Relaxed structures: Mg3Hg4Se2Te5

A uniaxial stress strained Mg3Hg4Se2Te5 along [0001]. Positive strain is tensile. Indices refer to the conventional cell of the ordered crystal (R3m). The atoms and the rest of the lattice relaxed, so that the only stress is the imposed one.

Mg3Hg4Se2Te5 (R3m), relaxed in HSE06 (VASP):
{"group": "R3m", "cell": {"a": 4.524, "c": 77.077}, "sites": [["Hg", "3a", 0, 0, 0.0022], ["Hg", "3a", 0, 0, 0.2856], ["Hg", "3a", 0, 0, 0.4281], ["Hg", "3a", 0, 0, 0.5688], ["Mg", "3a", 0, 0, 0.1444], ["Mg", "3a", 0, 0, 0.7187], ["Mg", "3a", 0, 0, 0.853], ["Se", "3a", 0, 0, 0.3932], ["Se", "3a", 0, 0, 0.8195], ["Te", "3a", 0, 0, 0.1081], ["Te", "3a", 0, 0, 0.2488], ["Te", "3a", 0, 0, 0.5319], ["Te", "3a", 0, 0, 0.6822], ["Te", "3a", 0, 0, 0.9655]]}

Mg3Hg4Se2Te5 (R3m), relaxed in BEEF-vdW (VASP):
{"group": "R3m", "cell": {"a": 4.603, "c": 78.896}, "sites": [["Hg", "3a", 0, 0, 0.0025], ["Hg", "3a", 0, 0, 0.2854], ["Hg", "3a", 0, 0, 0.4282], ["Hg", "3a", 0, 0, 0.568], ["Mg", "3a", 0, 0, 0.1445], ["Mg", "3a", 0, 0, 0.7191], ["Mg", "3a", 0, 0, 0.8526], ["Se", "3a", 0, 0, 0.3932], ["Se", "3a", 0, 0, 0.8194], ["Te", "3a", 0, 0, 0.1086], ["Te", "3a", 0, 0, 0.2486], ["Te", "3a", 0, 0, 0.5311], ["Te", "3a", 0, 0, 0.683], ["Te", "3a", 0, 0, 0.9658]]}

Mg3Hg4Se2Te5 (R3m), -1.6% uniaxial strain along [0001], relaxed in HSE06 (VASP):
{"group": "R3m", "cell": {"a": 4.543, "c": 75.843}, "sites": [["Hg", "3a", 0, 0, 0.0026], ["Hg", "3a", 0, 0, 0.2858], ["Hg", "3a", 0, 0, 0.4283], ["Hg", "3a", 0, 0, 0.5689], ["Mg", "3a", 0, 0, 0.1447], ["Mg", "3a", 0, 0, 0.719], ["Mg", "3a", 0, 0, 0.853], ["Se", "3a", 0, 0, 0.393], ["Se", "3a", 0, 0, 0.8192], ["Te", "3a", 0, 0, 0.108], ["Te", "3a", 0, 0, 0.2485], ["Te", "3a", 0, 0, 0.5315], ["Te", "3a", 0, 0, 0.6822], ["Te", "3a", 0, 0, 0.9654]]}

Mg3Hg4Se2Te5 (R3m), -1.6% uniaxial strain along [0001], relaxed in PBEsol (VASP):
{"group": "R3m", "cell": {"a": 4.525, "c": 75.252}, "sites": [["Hg", "3a", 0, 0, 0.431], ["Hg", "3a", 0, 0, 0.5718], ["Hg", "3a", 0, 0, 0.7141], ["Hg", "3a", 0, 0, 0.9973], ["Mg", "3a", 0, 0, 0.147], ["Mg", "3a", 0, 0, 0.2807], ["Mg", "3a", 0, 0, 0.8553], ["Se", "3a", 0, 0, 0.1811], ["Se", "3a", 0, 0, 0.6073], ["Te", "3a", 0, 0, 0.0345], ["Te", "3a", 0, 0, 0.3178], ["Te", "3a", 0, 0, 0.4684], ["Te", "3a", 0, 0, 0.7513], ["Te", "3a", 0, 0, 0.8922]]}

Mg3Hg4Se2Te5 (R3m), -1.6% uniaxial strain along [0001], relaxed in r2SCAN (VASP):
{"group": "R3m", "cell": {"a": 4.545, "c": 75.967}, "sites": [["Hg", "3a", 0, 0, 0.0026], ["Hg", "3a", 0, 0, 0.2858], ["Hg", "3a", 0, 0, 0.4283], ["Hg", "3a", 0, 0, 0.5688], ["Mg", "3a", 0, 0, 0.1447], ["Mg", "3a", 0, 0, 0.7191], ["Mg", "3a", 0, 0, 0.853], ["Se", "3a", 0, 0, 0.3929], ["Se", "3a", 0, 0, 0.8191], ["Te", "3a", 0, 0, 0.108], ["Te", "3a", 0, 0, 0.2485], ["Te", "3a", 0, 0, 0.5314], ["Te", "3a", 0, 0, 0.6824], ["Te", "3a", 0, 0, 0.9655]]}

Mg3Hg4Se2Te5 (R3m), -1.6% uniaxial strain along [0001], relaxed in BEEF-vdW (VASP):
{"group": "R3m", "cell": {"a": 4.623, "c": 77.636}, "sites": [["Hg", "3a", 0, 0, 0.0028], ["Hg", "3a", 0, 0, 0.2856], ["Hg", "3a", 0, 0, 0.4284], ["Hg", "3a", 0, 0, 0.5682], ["Mg", "3a", 0, 0, 0.1448], ["Mg", "3a", 0, 0, 0.7192], ["Mg", "3a", 0, 0, 0.8527], ["Se", "3a", 0, 0, 0.393], ["Se", "3a", 0, 0, 0.8192], ["Te", "3a", 0, 0, 0.1085], ["Te", "3a", 0, 0, 0.2484], ["Te", "3a", 0, 0, 0.5308], ["Te", "3a", 0, 0, 0.6828], ["Te", "3a", 0, 0, 0.9657]]}

Mg3Hg4Se2Te5 (R3m), -0.8% uniaxial strain along [0001], relaxed in HSE06 (VASP):
{"group": "R3m", "cell": {"a": 4.533, "c": 76.46}, "sites": [["Hg", "3a", 0, 0, 0.0024], ["Hg", "3a", 0, 0, 0.2857], ["Hg", "3a", 0, 0, 0.4282], ["Hg", "3a", 0, 0, 0.5688], ["Mg", "3a", 0, 0, 0.1446], ["Mg", "3a", 0, 0, 0.7188], ["Mg", "3a", 0, 0, 0.853], ["Se", "3a", 0, 0, 0.3931], ["Se", "3a", 0, 0, 0.8194], ["Te", "3a", 0, 0, 0.108], ["Te", "3a", 0, 0, 0.2487], ["Te", "3a", 0, 0, 0.5317], ["Te", "3a", 0, 0, 0.6822], ["Te", "3a", 0, 0, 0.9654]]}

Mg3Hg4Se2Te5 (R3m), -0.8% uniaxial strain along [0001], relaxed in PBEsol (VASP):
{"group": "R3m", "cell": {"a": 4.515, "c": 75.863}, "sites": [["Hg", "3a", 0, 0, 0.0025], ["Hg", "3a", 0, 0, 0.2858], ["Hg", "3a", 0, 0, 0.4281], ["Hg", "3a", 0, 0, 0.569], ["Mg", "3a", 0, 0, 0.1446], ["Mg", "3a", 0, 0, 0.7191], ["Mg", "3a", 0, 0, 0.853], ["Se", "3a", 0, 0, 0.3928], ["Se", "3a", 0, 0, 0.8191], ["Te", "3a", 0, 0, 0.1078], ["Te", "3a", 0, 0, 0.2488], ["Te", "3a", 0, 0, 0.5318], ["Te", "3a", 0, 0, 0.6822], ["Te", "3a", 0, 0, 0.9655]]}

Mg3Hg4Se2Te5 (R3m), -0.8% uniaxial strain along [0001], relaxed in r2SCAN (VASP):
{"group": "R3m", "cell": {"a": 4.534, "c": 76.585}, "sites": [["Hg", "3a", 0, 0, 0.4313], ["Hg", "3a", 0, 0, 0.5718], ["Hg", "3a", 0, 0, 0.7144], ["Hg", "3a", 0, 0, 0.9976], ["Mg", "3a", 0, 0, 0.147], ["Mg", "3a", 0, 0, 0.281], ["Mg", "3a", 0, 0, 0.8554], ["Se", "3a", 0, 0, 0.1807], ["Se", "3a", 0, 0, 0.607], ["Te", "3a", 0, 0, 0.0344], ["Te", "3a", 0, 0, 0.3176], ["Te", "3a", 0, 0, 0.4685], ["Te", "3a", 0, 0, 0.7513], ["Te", "3a", 0, 0, 0.8919]]}

Mg3Hg4Se2Te5 (R3m), -0.8% uniaxial strain along [0001], relaxed in BEEF-vdW (VASP):
{"group": "R3m", "cell": {"a": 4.613, "c": 78.267}, "sites": [["Hg", "3a", 0, 0, 0.0027], ["Hg", "3a", 0, 0, 0.2855], ["Hg", "3a", 0, 0, 0.4283], ["Hg", "3a", 0, 0, 0.5681], ["Mg", "3a", 0, 0, 0.1446], ["Mg", "3a", 0, 0, 0.7191], ["Mg", "3a", 0, 0, 0.8526], ["Se", "3a", 0, 0, 0.3931], ["Se", "3a", 0, 0, 0.8193], ["Te", "3a", 0, 0, 0.1085], ["Te", "3a", 0, 0, 0.2485], ["Te", "3a", 0, 0, 0.531], ["Te", "3a", 0, 0, 0.6829], ["Te", "3a", 0, 0, 0.9658]]}

Mg3Hg4Se2Te5 (R3m), +0.8% uniaxial strain along [0001], relaxed in HSE06 (VASP):
{"group": "R3m", "cell": {"a": 4.514, "c": 77.693}, "sites": [["Hg", "3a", 0, 0, 0.0021], ["Hg", "3a", 0, 0, 0.2854], ["Hg", "3a", 0, 0, 0.428], ["Hg", "3a", 0, 0, 0.5687], ["Mg", "3a", 0, 0, 0.1444], ["Mg", "3a", 0, 0, 0.7185], ["Mg", "3a", 0, 0, 0.853], ["Se", "3a", 0, 0, 0.3933], ["Se", "3a", 0, 0, 0.8197], ["Te", "3a", 0, 0, 0.1081], ["Te", "3a", 0, 0, 0.2489], ["Te", "3a", 0, 0, 0.5321], ["Te", "3a", 0, 0, 0.6822], ["Te", "3a", 0, 0, 0.9656]]}

Mg3Hg4Se2Te5 (R3m), +0.8% uniaxial strain along [0001], relaxed in PBEsol (VASP):
{"group": "R3m", "cell": {"a": 4.495, "c": 77.087}, "sites": [["Hg", "3a", 0, 0, 0.0021], ["Hg", "3a", 0, 0, 0.2855], ["Hg", "3a", 0, 0, 0.4279], ["Hg", "3a", 0, 0, 0.5689], ["Mg", "3a", 0, 0, 0.1444], ["Mg", "3a", 0, 0, 0.7187], ["Mg", "3a", 0, 0, 0.853], ["Se", "3a", 0, 0, 0.3931], ["Se", "3a", 0, 0, 0.8194], ["Te", "3a", 0, 0, 0.1079], ["Te", "3a", 0, 0, 0.249], ["Te", "3a", 0, 0, 0.5322], ["Te", "3a", 0, 0, 0.6822], ["Te", "3a", 0, 0, 0.9656]]}

Mg3Hg4Se2Te5 (R3m), +0.8% uniaxial strain along [0001], relaxed in r2SCAN (VASP):
{"group": "R3m", "cell": {"a": 4.515, "c": 77.82}, "sites": [["Hg", "3a", 0, 0, 0.0021], ["Hg", "3a", 0, 0, 0.2854], ["Hg", "3a", 0, 0, 0.428], ["Hg", "3a", 0, 0, 0.5686], ["Mg", "3a", 0, 0, 0.1444], ["Mg", "3a", 0, 0, 0.7187], ["Mg", "3a", 0, 0, 0.8529], ["Se", "3a", 0, 0, 0.3933], ["Se", "3a", 0, 0, 0.8196], ["Te", "3a", 0, 0, 0.1082], ["Te", "3a", 0, 0, 0.2489], ["Te", "3a", 0, 0, 0.5319], ["Te", "3a", 0, 0, 0.6825], ["Te", "3a", 0, 0, 0.9657]]}

Mg3Hg4Se2Te5 (R3m), +0.8% uniaxial strain along [0001], relaxed in BEEF-vdW (VASP):
{"group": "R3m", "cell": {"a": 4.594, "c": 79.529}, "sites": [["Hg", "3a", 0, 0, 0.0024], ["Hg", "3a", 0, 0, 0.2852], ["Hg", "3a", 0, 0, 0.4281], ["Hg", "3a", 0, 0, 0.5679], ["Mg", "3a", 0, 0, 0.1444], ["Mg", "3a", 0, 0, 0.719], ["Mg", "3a", 0, 0, 0.8525], ["Se", "3a", 0, 0, 0.3934], ["Se", "3a", 0, 0, 0.8196], ["Te", "3a", 0, 0, 0.1086], ["Te", "3a", 0, 0, 0.2487], ["Te", "3a", 0, 0, 0.5312], ["Te", "3a", 0, 0, 0.683], ["Te", "3a", 0, 0, 0.9659]]}

Mg3Hg4Se2Te5 (R3m), +1.6% uniaxial strain along [0001], relaxed in HSE06 (VASP):
{"group": "R3m", "cell": {"a": 4.505, "c": 78.309}, "sites": [["Hg", "3a", 0, 0, 0.0019], ["Hg", "3a", 0, 0, 0.2853], ["Hg", "3a", 0, 0, 0.4279], ["Hg", "3a", 0, 0, 0.5687], ["Mg", "3a", 0, 0, 0.1443], ["Mg", "3a", 0, 0, 0.7184], ["Mg", "3a", 0, 0, 0.853], ["Se", "3a", 0, 0, 0.3934], ["Se", "3a", 0, 0, 0.8198], ["Te", "3a", 0, 0, 0.1082], ["Te", "3a", 0, 0, 0.249], ["Te", "3a", 0, 0, 0.5322], ["Te", "3a", 0, 0, 0.6823], ["Te", "3a", 0, 0, 0.9656]]}

Mg3Hg4Se2Te5 (R3m), +1.6% uniaxial strain along [0001], relaxed in PBEsol (VASP):
{"group": "R3m", "cell": {"a": 4.485, "c": 77.699}, "sites": [["Hg", "3a", 0, 0, 0.4312], ["Hg", "3a", 0, 0, 0.5722], ["Hg", "3a", 0, 0, 0.7146], ["Hg", "3a", 0, 0, 0.9981], ["Mg", "3a", 0, 0, 0.147], ["Mg", "3a", 0, 0, 0.2814], ["Mg", "3a", 0, 0, 0.8557], ["Se", "3a", 0, 0, 0.1804], ["Se", "3a", 0, 0, 0.6068], ["Te", "3a", 0, 0, 0.0343], ["Te", "3a", 0, 0, 0.3178], ["Te", "3a", 0, 0, 0.4676], ["Te", "3a", 0, 0, 0.7509], ["Te", "3a", 0, 0, 0.892]]}

Mg3Hg4Se2Te5 (R3m), +1.6% uniaxial strain along [0001], relaxed in r2SCAN (VASP):
{"group": "R3m", "cell": {"a": 4.505, "c": 78.438}, "sites": [["Hg", "3a", 0, 0, 0.4315], ["Hg", "3a", 0, 0, 0.5721], ["Hg", "3a", 0, 0, 0.7147], ["Hg", "3a", 0, 0, 0.998], ["Mg", "3a", 0, 0, 0.1471], ["Mg", "3a", 0, 0, 0.2814], ["Mg", "3a", 0, 0, 0.8557], ["Se", "3a", 0, 0, 0.1803], ["Se", "3a", 0, 0, 0.6066], ["Te", "3a", 0, 0, 0.0343], ["Te", "3a", 0, 0, 0.3175], ["Te", "3a", 0, 0, 0.468], ["Te", "3a", 0, 0, 0.751], ["Te", "3a", 0, 0, 0.8917]]}

Mg3Hg4Se2Te5 (R3m), +1.6% uniaxial strain along [0001], relaxed in BEEF-vdW (VASP):
{"group": "R3m", "cell": {"a": 4.584, "c": 80.16}, "sites": [["Hg", "3a", 0, 0, 0.0023], ["Hg", "3a", 0, 0, 0.2851], ["Hg", "3a", 0, 0, 0.428], ["Hg", "3a", 0, 0, 0.5678], ["Mg", "3a", 0, 0, 0.1443], ["Mg", "3a", 0, 0, 0.7189], ["Mg", "3a", 0, 0, 0.8525], ["Se", "3a", 0, 0, 0.3935], ["Se", "3a", 0, 0, 0.8197], ["Te", "3a", 0, 0, 0.1087], ["Te", "3a", 0, 0, 0.2488], ["Te", "3a", 0, 0, 0.5313], ["Te", "3a", 0, 0, 0.6831], ["Te", "3a", 0, 0, 0.966]]}

Mg3Hg4Se2Te5 (R3m), +1.6% uniaxial strain along [0001], other dimensions held, relaxed in HSE06 (VASP):
{"group": "R3m", "cell": {"a": 4.524, "c": 78.309}, "sites": [["Hg", "3a", 0, 0, 0.0019], ["Hg", "3a", 0, 0, 0.2854], ["Hg", "3a", 0, 0, 0.428], ["Hg", "3a", 0, 0, 0.5688], ["Mg", "3a", 0, 0, 0.1443], ["Mg", "3a", 0, 0, 0.7184], ["Mg", "3a", 0, 0, 0.853], ["Se", "3a", 0, 0, 0.3934], ["Se", "3a", 0, 0, 0.8198], ["Te", "3a", 0, 0, 0.1081], ["Te", "3a", 0, 0, 0.2489], ["Te", "3a", 0, 0, 0.5322], ["Te", "3a", 0, 0, 0.6822], ["Te", "3a", 0, 0, 0.9656]]}

Mg3Hg4Se2Te5 (R3m), +1.6% uniaxial strain along [0001], other dimensions held, relaxed in PBEsol (VASP):
{"group": "R3m", "cell": {"a": 4.505, "c": 77.699}, "sites": [["Hg", "3a", 0, 0, 0.002], ["Hg", "3a", 0, 0, 0.2855], ["Hg", "3a", 0, 0, 0.4278], ["Hg", "3a", 0, 0, 0.5689], ["Mg", "3a", 0, 0, 0.1443], ["Mg", "3a", 0, 0, 0.7186], ["Mg", "3a", 0, 0, 0.8531], ["Se", "3a", 0, 0, 0.3932], ["Se", "3a", 0, 0, 0.8196], ["Te", "3a", 0, 0, 0.1079], ["Te", "3a", 0, 0, 0.2491], ["Te", "3a", 0, 0, 0.5324], ["Te", "3a", 0, 0, 0.6821], ["Te", "3a", 0, 0, 0.9656]]}

Mg3Hg4Se2Te5 (R3m), +1.6% uniaxial strain along [0001], other dimensions held, relaxed in r2SCAN (VASP):
{"group": "R3m", "cell": {"a": 4.524, "c": 78.438}, "sites": [["Hg", "3a", 0, 0, 0.002], ["Hg", "3a", 0, 0, 0.2853], ["Hg", "3a", 0, 0, 0.4279], ["Hg", "3a", 0, 0, 0.5686], ["Mg", "3a", 0, 0, 0.1443], ["Mg", "3a", 0, 0, 0.7186], ["Mg", "3a", 0, 0, 0.8529], ["Se", "3a", 0, 0, 0.3933], ["Se", "3a", 0, 0, 0.8197], ["Te", "3a", 0, 0, 0.1082], ["Te", "3a", 0, 0, 0.2489], ["Te", "3a", 0, 0, 0.532], ["Te", "3a", 0, 0, 0.6824], ["Te", "3a", 0, 0, 0.9657]]}

Mg3Hg4Se2Te5 (R3m), +1.6% uniaxial strain along [0001], other dimensions held, relaxed in BEEF-vdW (VASP):
{"group": "R3m", "cell": {"a": 4.603, "c": 80.16}, "sites": [["Hg", "3a", 0, 0, 0.4321], ["Hg", "3a", 0, 0, 0.5719], ["Hg", "3a", 0, 0, 0.7148], ["Hg", "3a", 0, 0, 0.9977], ["Mg", "3a", 0, 0, 0.1475], ["Mg", "3a", 0, 0, 0.2811], ["Mg", "3a", 0, 0, 0.8557], ["Se", "3a", 0, 0, 0.1803], ["Se", "3a", 0, 0, 0.6065], ["Te", "3a", 0, 0, 0.0341], ["Te", "3a", 0, 0, 0.317], ["Te", "3a", 0, 0, 0.4687], ["Te", "3a", 0, 0, 0.7513], ["Te", "3a", 0, 0, 0.8913]]}
